Computed properties of Ga4C2SeS (Pm)

This crystal was built from Ga2CSe (R3m; itself made from GaAs by substitution) by making a 1 + 1 superlattice of Se and S (11-20) planes (on the ordered crystal's own axes).

We optimised the atoms and lattice with plane-wave PBEsol in GPAW, keeping the symmetry. We then ran the hybrid PBE0@PBE (GPAW) on the result. For comparison we relaxed it with the machine-learned potential PET-OMat-S.

Computing times, on virtual CPUs of a shared server
Method | k-points | One run
PBEsol (GPAW) | 7×5×4 | 54 s on 2 CPUs
MS2 (VASP) | 7×5×4 | not given
PBE0@PBE (GPAW) | 4×3×2 | 36 s on 2 CPUs
PET-OMat-S | n/a | under 1 s on 1 CPU
One run is the wall time to compute the 8-atom cell from scratch, at fixed geometry with those k-points, plus any analysis of its bands, orbitals and charges, which differs between methods.

The PBE0@PBE k-mesh misses a band edge, which was reached by a step of 0.24 eV along the PBEsol bands. The formation energy's elemental references include diamond-cubic C and the S8 molecule.

data_Ga4C2SeS
_symmetry_space_group_name_H-M 'Pm'
_symmetry_Int_Tables_number 6
_cell_length_a 6.117
_cell_length_b 3.534
_cell_length_c 6.584
_cell_angle_alpha 90
_cell_angle_beta 108.01
_cell_angle_gamma 90
loop_
_atom_site_label
_atom_site_fract_x
_atom_site_fract_y
_atom_site_fract_z
C1 0.6278 0 0.8829
C2 0.127 0.5 0.8815
Ga1 0.9788 0 0.9357
Ga2 0.478 0.5 0.9344
Ga3 0.5176 0 0.5675
Ga4 0.0265 0.5 0.565
S1 0.1247 0 0.3734
Se1 0.6197 0.5 0.3595

Property | Method and value
Band gap (eV) | PBEsol gives 0.75, PBE0@PBE gives 2.22
Formation energy (eV/atom) | PBEsol gives 0.027, PET-OMat-S gives 0.003
Volume per atom (Å³) | PBEsol gives 16.92, PET-OMat-S gives 17.25
Bulk modulus (GPa) | PET-OMat-S gives 68
Harmonic-mean hole mass (m_e) | PBEsol gives 0.25

In PBEsol the gap is nearly direct in this ordered cell.

At 0 K, PET-OMat-S finds no imaginary vibration in a supercell of 64 atoms. In PBEsol it is unstable against its elements.